Relaxed structures: Nb3VO10

In Nb3VO10, every O atom was replaced by S or Se. Each began in the structure of Nb3VO10, and the atoms and the lattice relaxed within its symmetry.

Nb3VO10 (Pm), relaxed in r2SCAN (our DFT code):
{"group": "Pm", "cell": {"a": 3.996, "b": 3.763, "c": 12.624, "beta": 90.09}, "sites": [["Nb", "1a", 0.9227, 0, 0.1552], ["Nb", "1a", 0.9296, 0, 0.8555], ["Nb", "1b", 0.0708, 0.5, 0.6391], ["O", "1a", 0.0033, 0, 0.6798], ["O", "1a", 0.0133, 0, 0.3238], ["O", "1a", 0.4798, 0, 0.1536], ["O", "1a", 0.4853, 0, 0.8513], ["O", "1a", 0.9858, 0, 0.0041], ["O", "1b", 0.0102, 0.5, 0.4884], ["O", "1b", 0.4952, 0.5, 0.3499], ["O", "1b", 0.5143, 0.5, 0.6398], ["O", "1b", 0.9929, 0.5, 0.1951], ["O", "1b", 0.9974, 0.5, 0.8123], ["V", "1b", 0.0994, 0.5, 0.3522]]}

Nb3VO10 (Pm), relaxed in PBEsol (VASP):
{"group": "Pm", "cell": {"a": 3.955, "b": 3.759, "c": 12.62, "beta": 90.02}, "sites": [["Nb", "1a", 0.9284, 0, 0.1552], ["Nb", "1a", 0.9363, 0, 0.8555], ["Nb", "1b", 0.063, 0.5, 0.6395], ["O", "1a", 0.0026, 0, 0.6804], ["O", "1a", 0.0124, 0, 0.3237], ["O", "1a", 0.4772, 0, 0.1532], ["O", "1a", 0.4834, 0, 0.8512], ["O", "1a", 0.9855, 0, 0.0041], ["O", "1b", 0.0106, 0.5, 0.4888], ["O", "1b", 0.4998, 0.5, 0.3495], ["O", "1b", 0.5153, 0.5, 0.6398], ["O", "1b", 0.9928, 0.5, 0.1948], ["O", "1b", 0.9974, 0.5, 0.8121], ["V", "1b", 0.0951, 0.5, 0.3521]]}

Nb3VS10 (Pm), relaxed in PBEsol (VASP):
{"group": "Pm", "cell": {"a": 5.781, "b": 4.463, "c": 14.309, "beta": 90.0}, "sites": [["Nb", "1a", 0.1124, 0, 0.1547], ["Nb", "1a", 0.1168, 0, 0.8475], ["Nb", "1b", 0.8932, 0.5, 0.6463], ["S", "1a", 0.0484, 0, 0.6728], ["S", "1a", 0.4825, 0, 0.1554], ["S", "1a", 0.4854, 0, 0.853], ["S", "1a", 0.9704, 0, 0.001], ["S", "1a", 0.9947, 0, 0.3233], ["S", "1b", 0.0312, 0.5, 0.4921], ["S", "1b", 0.5245, 0.5, 0.6397], ["S", "1b", 0.5362, 0.5, 0.3584], ["S", "1b", 0.9618, 0.5, 0.1853], ["S", "1b", 0.9621, 0.5, 0.8213], ["V", "1b", 0.8805, 0.5, 0.3491]]}

Nb3VSe10 (Pm), relaxed in PBEsol (VASP):
{"group": "Pm", "cell": {"a": 6.547, "b": 3.879, "c": 14.067, "beta": 92.4}, "sites": [["Nb", "1a", 0.9652, 0, 0.16], ["Nb", "1a", 0.9878, 0, 0.8338], ["Nb", "1b", 0.0278, 0.5, 0.6618], ["Se", "1a", 0.2221, 0, 0.3041], ["Se", "1a", 0.2596, 0, 0.7029], ["Se", "1a", 0.314, 0, 0.0929], ["Se", "1a", 0.325, 0, 0.9239], ["Se", "1a", 0.8504, 0, 0.9956], ["Se", "1b", 0.1435, 0.5, 0.4966], ["Se", "1b", 0.6836, 0.5, 0.5776], ["Se", "1b", 0.6921, 0.5, 0.409], ["Se", "1b", 0.7516, 0.5, 0.2064], ["Se", "1b", 0.7571, 0.5, 0.7929], ["V", "1b", 0.0204, 0.5, 0.3424]]}
